Relaxed structures: PdSe2

Hydrostatic pressure was applied to PdSe2. The atoms and the lattice relaxed at each pressure.

PdSe2 (P-3m1), relaxed in vdW-DF-C09 (SIESTA):
{"group": "P-3m1", "cell": {"a": 3.761, "c": 4.869}, "sites": [["Pd", "1a", 0, 0, 0], ["Se", "2d", "1/3", "2/3", 0.2735]]}

PdSe2 (P-3m1), at 1 GPa, relaxed in r2SCAN+D3(BJ) (our DFT code):
{"group": "P-3m1", "cell": {"a": 3.739, "c": 4.809}, "sites": [["Pd", "1a", 0, 0, 0], ["Se", "2d", "1/3", "2/3", 0.2692]]}

PdSe2 (P-3m1), at 1 GPa, relaxed in rVV10 (VASP):
{"group": "P-3m1", "cell": {"a": 3.827, "c": 4.918}, "sites": [["Pd", "1a", 0, 0, 0], ["Se", "2d", "1/3", "2/3", 0.2701]]}

PdSe2 (P-3m1), at 1 GPa, relaxed in optPBE-vdW (VASP):
{"group": "P-3m1", "cell": {"a": 3.805, "c": 4.912}, "sites": [["Pd", "1a", 0, 0, 0], ["Se", "2d", "1/3", "2/3", 0.2683]]}

PdSe2 (P-3m1), at 1 GPa, relaxed in r2SCAN+rVV10 (our DFT code):
{"group": "P-3m1", "cell": {"a": 3.743, "c": 4.823}, "sites": [["Pd", "1a", 0, 0, 0], ["Se", "2d", "1/3", "2/3", 0.2688]]}

PdSe2 (P-3m1), at 1 GPa, relaxed in HSE06+D3(BJ) (our DFT code):
{"group": "P-3m1", "cell": {"a": 3.709, "c": 4.619}, "sites": [["Pd", "1a", 0, 0, 0], ["Se", "2d", "1/3", "2/3", 0.2738]]}

PdSe2 (P-3m1), at 1 GPa, relaxed in vdW-DF-C09 (SIESTA):
{"group": "P-3m1", "cell": {"a": 3.751, "c": 4.839}, "sites": [["Pd", "1a", 0, 0, 0], ["Se", "2d", "1/3", "2/3", 0.275]]}

PdSe2 (P-3m1), at 2 GPa, relaxed in r2SCAN+D3(BJ) (our DFT code):
{"group": "P-3m1", "cell": {"a": 3.731, "c": 4.764}, "sites": [["Pd", "1a", 0, 0, 0], ["Se", "2d", "1/3", "2/3", 0.2716]]}

PdSe2 (P-3m1), at 2 GPa, relaxed in rVV10 (VASP):
{"group": "P-3m1", "cell": {"a": 3.816, "c": 4.877}, "sites": [["Pd", "1a", 0, 0, 0], ["Se", "2d", "1/3", "2/3", 0.2723]]}

PdSe2 (P-3m1), at 2 GPa, relaxed in optPBE-vdW (VASP):
{"group": "P-3m1", "cell": {"a": 3.794, "c": 4.862}, "sites": [["Pd", "1a", 0, 0, 0], ["Se", "2d", "1/3", "2/3", 0.271]]}

PdSe2 (P-3m1), at 2 GPa, relaxed in r2SCAN+rVV10 (our DFT code):
{"group": "P-3m1", "cell": {"a": 3.734, "c": 4.778}, "sites": [["Pd", "1a", 0, 0, 0], ["Se", "2d", "1/3", "2/3", 0.2713]]}

PdSe2 (P-3m1), at 2 GPa, relaxed in HSE06+D3(BJ) (our DFT code):
{"group": "P-3m1", "cell": {"a": 3.701, "c": 4.59}, "sites": [["Pd", "1a", 0, 0, 0], ["Se", "2d", "1/3", "2/3", 0.2753]]}

PdSe2 (P-3m1), at 2 GPa, relaxed in vdW-DF-C09 (SIESTA):
{"group": "P-3m1", "cell": {"a": 3.744, "c": 4.804}, "sites": [["Pd", "1a", 0, 0, 0], ["Se", "2d", "1/3", "2/3", 0.2766]]}

PdSe2 (P-3m1), at 4 GPa, relaxed in r2SCAN+D3(BJ) (our DFT code):
{"group": "P-3m1", "cell": {"a": 3.714, "c": 4.695}, "sites": [["Pd", "1a", 0, 0, 0], ["Se", "2d", "1/3", "2/3", 0.2754]]}

PdSe2 (P-3m1), at 4 GPa, relaxed in rVV10 (VASP):
{"group": "P-3m1", "cell": {"a": 3.796, "c": 4.811}, "sites": [["Pd", "1a", 0, 0, 0], ["Se", "2d", "1/3", "2/3", 0.2757]]}

PdSe2 (P-3m1), at 4 GPa, relaxed in optPBE-vdW (VASP):
{"group": "P-3m1", "cell": {"a": 3.774, "c": 4.787}, "sites": [["Pd", "1a", 0, 0, 0], ["Se", "2d", "1/3", "2/3", 0.2751]]}

PdSe2 (P-3m1), at 4 GPa, relaxed in LDA (GPAW):
{"group": "P-3m1", "cell": {"a": 3.69, "c": 4.562}, "sites": [["Pd", "1a", 0, 0, 0], ["Se", "2d", "1/3", "2/3", 0.2792]]}

PdSe2 (P-3m1), at 4 GPa, relaxed in r2SCAN+rVV10 (our DFT code):
{"group": "P-3m1", "cell": {"a": 3.718, "c": 4.709}, "sites": [["Pd", "1a", 0, 0, 0], ["Se", "2d", "1/3", "2/3", 0.275]]}

PdSe2 (P-3m1), at 4 GPa, relaxed in HSE06+D3(BJ) (our DFT code):
{"group": "P-3m1", "cell": {"a": 3.686, "c": 4.54}, "sites": [["Pd", "1a", 0, 0, 0], ["Se", "2d", "1/3", "2/3", 0.2779]]}

PdSe2 (P-3m1), at 4 GPa, relaxed in vdW-DF-C09 (SIESTA):
{"group": "P-3m1", "cell": {"a": 3.726, "c": 4.754}, "sites": [["Pd", "1a", 0, 0, 0], ["Se", "2d", "1/3", "2/3", 0.2789]]}
